Cs2Li3MnO4 (Ibam)

The starting structure is that of Cs2Li3GaO4 (Ibam), with Ga replaced by Mn.

VASP relaxed the atoms and the lattice in PBE+U, with PBE PAW potentials (Li_sv, O, Mn_pv, Cs_sv), a 520 eV cutoff, Gaussian smearing of 0.05 eV, U = 3.9 eV on Mn d and 5×5×5 k-points along the computed cell's own vectors. r2SCAN was run once at that geometry, with no U, from the same starting spins. The spins are collinear and spin–orbit coupling is left out, so no moment has an orbital part. An atom's moment is the part within a sphere round it, so the atoms' moments needn't add up to the cell's. In a test, such moments on V to Ni lay typically 0.2 to 0.4 μB from measured ordered moments. In a test, a search of spin orders like the one below ended with antiparallel spins for three in four known antiferromagnets, and with parallel ones for seven in eight ferromagnets.

Computing times, on virtual CPUs of a shared Intel Xeon server
Method | k-points | Work | Runs | Total CPU time
PBE+U (VASP) | 5×5×5 | 1 cell of 20 atoms, relaxed | 7 | 3 h
r2SCAN (VASP) | 5×5×5 | 1 cell of 20 atoms, fixed geometry | 1 | 1.7 h
A total includes any relaxation, mostly from another method's geometry, and further runs for band edges, spin states, other properties or references, whose cells and meshes can differ.

The PBE+U formation energy is against the pure elements, each relaxed by the same method but with no U on Mn. It includes the fitted corrections of Wang et al. (2021) that the Materials Project uses: −0.687 eV for each O and −1.668 eV for each Mn. In a test on known compounds, such values lay typically 0.05 eV per atom from measured enthalpies, and over 0.18 in one case of ten. It doesn't show whether the crystal is stable against other compounds.

The crystal is orthorhombic (Ibam). Its 20-atom cell in JSON:
{"lattice_angstrom": [[-2.6045, 5.185, 5.8036], [2.6045, -5.185, 5.8036], [2.6045, 5.185, -5.8036]], "species": ["Li", "Li", "Li", "Li", "Li", "Li", "O", "O", "O", "O", "O", "O", "O", "O", "Mn", "Mn", "Cs", "Cs", "Cs", "Cs"], "fractional": [[0.4923, 0.75, 0.7423], [0.9923, 0.25, 0.7423], [0.0077, 0.75, 0.2577], [0.25, 0.75, 0.5], [0.5077, 0.25, 0.2577], [0.75, 0.25, 0.5], [0.064, 0.945, 0.6396], [0.1945, 0.555, 0.119], [0.8055, 0.445, 0.881], [0.564, 0.9244, 0.119], [0.936, 0.055, 0.3604], [0.6945, 0.5756, 0.6396], [0.436, 0.0756, 0.881], [0.3055, 0.4244, 0.3604], [0.75, 0.75, 0.0], [0.25, 0.25, 0.0], [0.3708, 0.2332, 0.604], [0.6292, 0.7668, 0.396], [0.8708, 0.2668, 0.1376], [0.1292, 0.7332, 0.8624]]}

Spin moments in μB, in the same order of atoms:
PBE+U: 0.00 0.00 0.00 0.00 0.00 0.00 −0.02 −0.02 0.02 0.02 0.02 0.02 −0.02 −0.02 3.73 −3.73 0.00 0.00 0.00 0.00
r2SCAN: 0.00 0.00 0.00 0.00 0.00 0.00 −0.05 −0.05 0.05 0.05 0.05 0.05 −0.05 −0.05 3.54 −3.54 0.00 0.00 0.00 0.00

Net spin moment of the 20-atom cell: PBE+U gives 0.00 μB, r2SCAN gives 0.00 μB
Formation energy: PBE+U gives −1.911 eV/atom
Volume: PBE+U gives 15.67 Å³ per atom

In PBE+U the state given has antiparallel spins that cancel, and a gap at the computed k-points. Its spins started with sizes of 5 μB on Mn. The crystal was first relaxed from a start with parallel spins, and one other pattern of signs was then tried at that geometry. That lay 1 meV per atom of Mn below the first state, so it was relaxed in its turn and is the one given. The first had parallel spins, with a net moment of 8.00 μB for this cell. So small a difference leaves the true order open. The relaxation kept the symmetry of the atoms and their starting spins. Any distortions of under 0.02 Å were then averaged out.